Relaxed structures: BaTiO3

Hydrostatic pressure was applied to BaTiO3. The atoms and the lattice relaxed at each pressure.

BaTiO3 (R3m), relaxed in vdW-DF-cx (SIESTA):
{"group": "R3m", "cell": {"a": 5.66, "c": 6.952}, "sites": [["Ba", "3a", 0, 0, 0.999], ["O", "9b", 0.1686, 0.3372, 0.3205], ["Ti", "3a", 0, 0, 0.5105]]}

BaTiO3 (R3m), at 4 GPa, relaxed in PBEsol (VASP):
{"group": "R3m", "cell": {"a": 5.585, "c": 6.849}, "sites": [["Ba", "3a", 0, 0, 0.998], ["O", "9b", 0.1677, 0.3354, 0.3224], ["Ti", "3a", 0, 0, 0.5058]]}

BaTiO3 (R3m), at 4 GPa, relaxed in LDA (Quantum ESPRESSO):
{"group": "R3m", "cell": {"a": 5.546, "c": 6.797}, "sites": [["Ba", "3a", 0, 0, 0.997], ["O", "9b", 0.1675, 0.3349, 0.3235], ["Ti", "3a", 0, 0, 0.5035]]}

BaTiO3 (R3m), at 4 GPa, relaxed in vdW-DF-cx (SIESTA):
{"group": "R3m", "cell": {"a": 5.609, "c": 6.879}, "sites": [["Ba", "3a", 0, 0, 0.9972], ["O", "9b", 0.1677, 0.3355, 0.3228], ["Ti", "3a", 0, 0, 0.5055]]}

BaTiO3 (R3m), at 8 GPa, relaxed in PBEsol (VASP):
{"group": "R3m", "cell": {"a": 5.543, "c": 6.79}, "sites": [["Ba", "3a", 0, 0, 0.9958], ["O", "9b", 0.167, 0.3339, 0.3254], ["Ti", "3a", 0, 0, 0.4992]]}

BaTiO3 (R3m), at 8 GPa, relaxed in LDA (Quantum ESPRESSO):
{"group": "R3m", "cell": {"a": 5.509, "c": 6.747}, "sites": [["Ba", "3a", 0, 0, 0.9941], ["O", "9b", 0, 0.5, 0.9944], ["Ti", "3a", 0, 0, 0.4939]]}

BaTiO3 (R3m), at 8 GPa, relaxed in vdW-DF-cx (SIESTA):
{"group": "R3m", "cell": {"a": 5.568, "c": 6.819}, "sites": [["Ba", "3a", 0, 0, 0.9953], ["O", "9b", 0.167, 0.3339, 0.3257], ["Ti", "3a", 0, 0, 0.4988]]}

BaTiO3 (R3m), at 16 GPa, relaxed in PBEsol (VASP):
{"group": "R3m", "cell": {"a": 5.478, "c": 6.709}, "sites": [["Ba", "3a", 0, 0, 0.9942], ["O", "9b", 0.1667, 0.3333, 0.3276], ["Ti", "3a", 0, 0, 0.4942]]}

BaTiO3 (R3m), at 16 GPa, relaxed in LDA (Quantum ESPRESSO):
{"group": "R3m", "cell": {"a": 5.45, "c": 6.674}, "sites": [["Ba", "3a", 0, 0, 0.9942], ["O", "9b", 0.0001, 0.5001, 0.9942], ["Ti", "3a", 0, 0, 0.4942]]}

BaTiO3 (R3m), at 16 GPa, relaxed in vdW-DF-cx (SIESTA):
{"group": "R3m", "cell": {"a": 5.503, "c": 6.739}, "sites": [["Ba", "3a", 0, 0, 0.994], ["O", "9b", 0.1667, 0.3335, 0.3278], ["Ti", "3a", 0, 0, 0.4935]]}
